Relaxed structures: LuNbO4

Films of LuNbO4 with (001) faces were cut to different thicknesses. Each has the bulk's composition, and bare surfaces. Indices refer to the conventional cell of the ordered crystal (C2/m). The in-plane lattice was held at the bulk's, and all atoms relaxed.

LuNbO4 (C2/m), relaxed in HSE06:
{"group": "C2/m", "cell": {"a": 13.295, "b": 3.946, "c": 7.044, "beta": 106.54}, "sites": [["Lu", "4i", 0.1961, 0, 0.2904], ["Nb", "4i", 0.0982, 0, 0.7092], ["O", "4i", 0.0491, 0, 0.3676], ["O", "4i", 0.1244, 0.5, 0.6929], ["O", "4i", 0.1326, 0, 0.9749], ["O", "4i", 0.2419, 0, 0.6414]]}

The (001) surface of LuNbO4 (C2/m), 6.7 Å film, relaxed in HSE06:
12
Lattice="3.9467 0 0 -1.9733 6.6474 0 0 0 19.4246" pbc="T T F"
O 0 2.037 6.462
Nb 0 1.908 8.159
O 1.973 2.36 8.41
Lu 1.973 4.635 8.423
O 0 0.075 8.593
O 0 4.004 8.808
O 1.973 4.65 10.616
O 0 1.931 10.831
Lu 0 4.019 11.001
O 0 6.294 11.015
Nb 0 0.099 11.266
O 1.973 6.617 12.963

The (001) surface of LuNbO4 (C2/m), 6.7 Å film, relaxed in PBEsol:
12
Lattice="3.9465 0 0 -1.9732 6.6208 0 0 0 19.4246" pbc="T T F"
O 0 2.047 6.488
Nb 0 1.904 8.203
Lu 1.973 4.604 8.431
O 1.973 2.344 8.452
O 0 0.058 8.626
O 0 4.005 8.823
O 1.973 4.614 10.602
O 0 1.94 10.799
Lu 0 4.016 10.993
O 0 6.275 10.972
Nb 0 0.095 11.221
O 1.973 6.572 12.937

The (001) surface of LuNbO4 (C2/m), 6.7 Å film, relaxed in r2SCAN:
12
Lattice="3.9545 0 0 -1.9773 6.6413 0 0 0 19.4246" pbc="T T F"
O 0 2.041 6.471
Nb 0 1.903 8.182
O 1.977 2.351 8.437
Lu 1.977 4.622 8.427
O 0 0.06 8.617
O 0 4.014 8.812
O 1.977 4.632 10.612
O 0 1.945 10.808
Lu 0 4.025 10.998
O 0 6.295 10.988
Nb 0 0.101 11.243
O 1.977 6.605 12.954

The (001) surface of LuNbO4 (C2/m), 13.5 Å film, relaxed in HSE06:
24
Lattice="3.9467 0 0 -1.9733 6.6474 0 0 0 26.1525" pbc="T T F"
O 0 1.771 6.44
Nb 0 1.939 8.129
O 1.973 2.372 8.342
Lu 1.973 4.66 8.446
O 0 4.008 8.637
O 0 0.124 8.809
O 1.973 4.695 10.605
O 0 1.992 10.699
O 0 6.41 10.944
Nb 0 0.195 11.048
Lu 0 4.084 11.19
O 0 0.099 12.859
O 0 3.914 13.294
Lu 1.973 6.577 14.963
Nb 0 3.818 15.105
O 1.973 4.251 15.208
O 0 2.021 15.454
O 0 5.966 15.548
O 0 3.89 17.344
O 0 0.006 17.515
Lu 0 6.001 17.707
O 1.973 1.641 17.81
Nb 0 2.074 18.024
O 0 2.242 19.713

The (001) surface of LuNbO4 (C2/m), 13.5 Å film, relaxed in PBEsol:
24
Lattice="3.9465 0 0 -1.9732 6.6208 0 0 0 26.1525" pbc="T T F"
O 0 1.793 6.457
Nb 0 1.938 8.166
O 1.973 2.363 8.381
Lu 1.973 4.632 8.474
O 0 4.004 8.686
O 0 0.108 8.822
O 1.973 4.661 10.614
O 0 1.991 10.7
O 0 6.378 10.951
Nb 0 0.182 11.055
Lu 0 4.066 11.183
O 0 0.093 12.881
O 0 3.904 13.272
Lu 1.973 6.552 14.97
Nb 0 3.815 15.097
O 1.973 4.24 15.201
O 0 2.007 15.453
O 0 5.957 15.538
O 0 3.889 17.33
O 1.973 6.614 17.467
Lu 0 5.986 17.679
O 1.973 1.634 17.772
Nb 0 2.06 17.987
O 0 2.205 19.695

The (001) surface of LuNbO4 (C2/m), 13.5 Å film, relaxed in r2SCAN:
24
Lattice="3.9545 0 0 -1.9773 6.6413 0 0 0 26.1525" pbc="T T F"
O 0 1.79 6.432
Nb 0 1.937 8.136
O 1.977 2.367 8.36
Lu 1.977 4.65 8.454
O 0 4.015 8.658
O 0 0.11 8.805
O 1.977 4.679 10.607
O 0 1.994 10.692
O 0 6.399 10.949
Nb 0 0.188 11.058
Lu 0 4.076 11.175
O 0 0.1 12.882
O 0 3.91 13.271
Lu 1.977 6.575 14.977
Nb 0 3.821 15.095
O 1.977 4.252 15.204
O 0 2.016 15.46
O 0 5.972 15.545
O 0 3.899 17.347
O 1.977 6.636 17.494
Lu 0 6.001 17.699
O 1.977 1.642 17.792
Nb 0 2.073 18.016
O 0 2.22 19.72

The (001) surface of LuNbO4 (C2/m), 20.2 Å film, relaxed in HSE06:
36
Lattice="3.9467 0 0 -1.9733 6.6474 0 0 0 32.8803" pbc="T T F"
O 0 1.768 6.44
Nb 0 1.916 8.132
O 1.973 2.36 8.341
Lu 1.973 4.645 8.43
O 0 3.994 8.655
O 0 0.101 8.792
O 1.973 4.687 10.596
O 0 1.96 10.674
O 0 6.384 10.961
Nb 0 0.171 11.068
Lu 0 4.053 11.142
O 0 0.133 12.875
O 0 3.844 13.251
Nb 0 3.905 15.048
Lu 1.973 6.627 15.008
O 1.973 4.276 15.153
O 0 2.091 15.545
O 0 5.947 15.487
O 0 3.929 17.335
O 0 0.073 17.393
O 1.973 1.744 17.727
Nb 0 2.115 17.833
Lu 0 6.04 17.872
O 0 2.176 19.63
O 0 5.887 20.005
Lu 0 1.967 21.739
Nb 0 5.849 21.812
O 1.973 6.284 21.919
O 0 4.06 22.207
O 1.973 1.333 22.284
O 0 5.919 24.089
O 0 2.026 24.226
Lu 1.973 1.375 24.45
O 1.973 3.66 24.54
Nb 0 4.104 24.749
O 0 4.252 26.44

The (001) surface of LuNbO4 (C2/m), 20.2 Å film, relaxed in PBEsol:
36
Lattice="3.9465 0 0 -1.9732 6.6208 0 0 0 32.8803" pbc="T T F"
O 0 1.754 6.462
Nb 0 1.892 8.173
O 1.973 2.328 8.384
Lu 1.973 4.596 8.467
O 0 3.968 8.7
O 0 0.066 8.819
O 1.973 4.629 10.614
O 0 1.941 10.686
O 0 6.331 10.977
Nb 0 0.139 11.083
Lu 0 4.016 11.15
O 0 0.112 12.905
O 0 3.825 13.243
Lu 1.973 6.596 15.019
Nb 0 3.897 15.056
O 1.973 4.262 15.16
O 0 5.941 15.493
O 0 2.069 15.551
O 0 3.926 17.329
O 0 0.055 17.387
O 1.973 1.734 17.72
Nb 0 2.099 17.824
Lu 0 6.02 17.861
O 0 2.171 19.637
O 0 5.884 19.975
Lu 0 1.98 21.73
Nb 0 5.857 21.798
O 1.973 6.285 21.903
O 0 4.055 22.194
O 1.973 1.366 22.266
O 0 5.93 24.061
O 0 2.027 24.18
Lu 1.973 1.4 24.413
O 1.973 3.668 24.497
Nb 0 4.103 24.708
O 0 4.242 26.418

The (001) surface of LuNbO4 (C2/m), 20.2 Å film, relaxed in r2SCAN:
36
Lattice="3.9545 0 0 -1.9773 6.6413 0 0 0 32.8803" pbc="T T F"
O 0 1.765 6.425
Nb 0 1.904 8.131
O 1.977 2.345 8.35
Lu 1.977 4.626 8.436
O 0 3.991 8.664
O 0 0.08 8.789
O 1.977 4.66 10.596
O 0 1.955 10.669
O 0 6.365 10.962
Nb 0 0.156 11.074
Lu 0 4.037 11.129
O 0 0.125 12.895
O 0 3.84 13.228
Nb 0 3.903 15.039
Lu 1.977 6.621 15.016
O 1.977 4.274 15.152
O 0 2.08 15.544
O 0 5.954 15.487
O 0 3.934 17.337
O 0 0.06 17.394
O 1.977 1.741 17.728
Nb 0 2.111 17.841
Lu 0 6.035 17.864
O 0 2.175 19.652
O 0 5.889 19.985
Lu 0 1.977 21.751
Nb 0 5.858 21.806
O 1.977 6.291 21.918
O 0 4.06 22.212
O 1.977 1.355 22.285
O 0 5.935 24.092
O 0 2.023 24.216
Lu 1.977 1.389 24.445
O 1.977 3.669 24.53
Nb 0 4.111 24.749
O 0 4.25 26.455
